Relaxed structures: Si4C3Ge

In Si4C3Ge, one C atom in 12 (site 2 of 2) was replaced by B, N or P. All runs used one cell of 32 atoms, in which the atoms and the lattice relaxed.

B substituting for C (site 2 of 2) in Si4C3Ge (P-4m2), 1 in 12, relaxed in PBEsol (VASP):
{"group": "I-4m2", "cell": {"a": 6.45, "c": 19.263}, "sites": [["B", "2a", 0, 0, 0], ["C", "2b", 0, 0, 0.5], ["C", "4f", 0, 0.5, 0.5004], ["C", "16j", 0.2463, 0.2469, 0.6112], ["Ge", "2c", 0, 0.5, 0.25], ["Ge", "2d", 0, 0.5, 0.75], ["Ge", "4e", 0, 0, 0.247], ["Si", "8i", 0, 0.2446, 0.6648], ["Si", "8i", 0, 0.2501, 0.4452], ["Si", "8i", 0, 0.2525, 0.1619], ["Si", "8i", 0, 0.2528, 0.9445]]}

N substituting for C (site 2 of 2) in Si4C3Ge (P-4m2), 1 in 12, relaxed in PBEsol (VASP):
{"group": "I-4m2", "cell": {"a": 6.394, "c": 19.212}, "sites": [["C", "2b", 0, 0, 0.5], ["C", "4f", 0, 0.5, 0.0004], ["C", "16j", 0.2472, 0.2491, 0.1091], ["Ge", "2c", 0, 0.5, 0.25], ["Ge", "2d", 0, 0.5, 0.75], ["Ge", "4e", 0, 0, 0.2524], ["N", "2a", 0, 0, 0], ["Si", "8i", 0, 0.2472, 0.1633], ["Si", "8i", 0, 0.25, 0.4449], ["Si", "8i", 0, 0.254, 0.9443], ["Si", "8i", 0, 0.2546, 0.661]]}

P substituting for C (site 2 of 2) in Si4C3Ge (P-4m2), 1 in 12, relaxed in PBEsol (VASP):
{"group": "I-4m2", "cell": {"a": 6.496, "c": 19.399}, "sites": [["C", "2b", 0, 0, 0.5], ["C", "4f", 0, 0.5, 0.0003], ["C", "16j", 0.243, 0.2465, 0.3881], ["Ge", "2c", 0, 0.5, 0.25], ["Ge", "2d", 0, 0.5, 0.75], ["Ge", "4e", 0, 0, 0.2457], ["P", "2a", 0, 0, 0], ["Si", "8i", 0, 0.2437, 0.6656], ["Si", "8i", 0, 0.249, 0.4451], ["Si", "8i", 0, 0.2562, 0.1619], ["Si", "8i", 0, 0.2823, 0.9355]]}
